Relaxed structures: VMn2Ga

In VMn2Ga, a fraction x of the Ga atoms was replaced by Al. Every composition used one cell of 12 atoms with 3 of these sites, and the atoms and the lattice relaxed.

VMn2Ga (I4/mmm), spin-polarized, relaxed in r2SCAN (doubtful):
{"group": "I4/mmm", "cell": {"a": 4.276, "c": 6.061}, "sites": [["Ga", "2b", 0, 0, 0.5], ["Mn", "4d", 0, 0.5, 0.25], ["V", "2a", 0, 0, 0]]}

VMn2Ga (I4/mmm), spin-polarized, relaxed in PBEsol (doubtful):
{"group": "I4/mmm", "cell": {"a": 4.054, "c": 5.736}, "sites": [["Ga", "2b", 0, 0, 0.5], ["Mn", "4d", 0, 0.5, 0.25], ["V", "2a", 0, 0, 0]]}

V3Mn6AlGa2 (Immm), spin-polarized, relaxed in PBEsol (doubtful):
{"group": "Immm", "cell": {"a": 4.054, "b": 5.739, "c": 12.165}, "sites": [["Al", "2a", 0, 0, 0], ["Ga", "4i", 0, 0, 0.3336], ["Mn", "4h", 0, 0.2516, 0.5], ["Mn", "8l", 0, 0.2491, 0.1663], ["V", "2d", 0, 0.5, 0], ["V", "4j", 0, 0.5, 0.333]]}

V3Mn6Al2Ga (Immm), spin-polarized, relaxed in PBEsol (doubtful):
{"group": "Immm", "cell": {"a": 4.056, "b": 5.741, "c": 12.171}, "sites": [["Al", "4j", 0, 0.5, 0.3331], ["Ga", "2d", 0, 0.5, 0], ["Mn", "4h", 0, 0.2515, 0.5], ["Mn", "8l", 0, 0.2493, 0.167], ["V", "2a", 0, 0, 0], ["V", "4i", 0, 0, 0.3337]]}

VMn2Al (I4/mmm), spin-polarized, relaxed in r2SCAN (doubtful):
{"group": "I4/mmm", "cell": {"a": 4.283, "c": 6.053}, "sites": [["Al", "2b", 0, 0, 0.5], ["Mn", "4d", 0, 0.5, 0.25], ["V", "2a", 0, 0, 0]]}

VMn2Al (I4/mmm), spin-polarized, relaxed in PBEsol (doubtful):
{"group": "I4/mmm", "cell": {"a": 4.059, "c": 5.743}, "sites": [["Al", "2b", 0, 0, 0.5], ["Mn", "4d", 0, 0.5, 0.25], ["V", "2a", 0, 0, 0]]}
